Relaxed structures: InGaAl2O6

In InGaAl2O6, every In atom was replaced by Sc or Lu. Each began in the structure of InGaAl2O6, and the atoms and the lattice relaxed within its symmetry.

ScGaAl2O6 (R3), relaxed in PBEsol (VASP):
{"group": "R3", "cell": {"a": 4.958, "c": 13.51}, "sites": [["Al", "3a", 0, 0, 0.3476], ["Al", "3a", 0, 0, 0.6521], ["Ga", "3a", 0, 0, 0.14], ["O", "9b", 0.0214, 0.6365, 0.9206], ["O", "9b", 0.0278, 0.3543, 0.4121], ["Sc", "3a", 0, 0, 0.8622]]}

LuGaAl2O6 (R3), relaxed in PBEsol (VASP):
{"group": "R3", "cell": {"a": 5.034, "c": 13.616}, "sites": [["Al", "3a", 0, 0, 0.3468], ["Al", "3a", 0, 0, 0.653], ["Ga", "3a", 0, 0, 0.1399], ["Lu", "3a", 0, 0, 0.8692], ["O", "9b", 0.0196, 0.6124, 0.9203], ["O", "9b", 0.0215, 0.3542, 0.41]]}
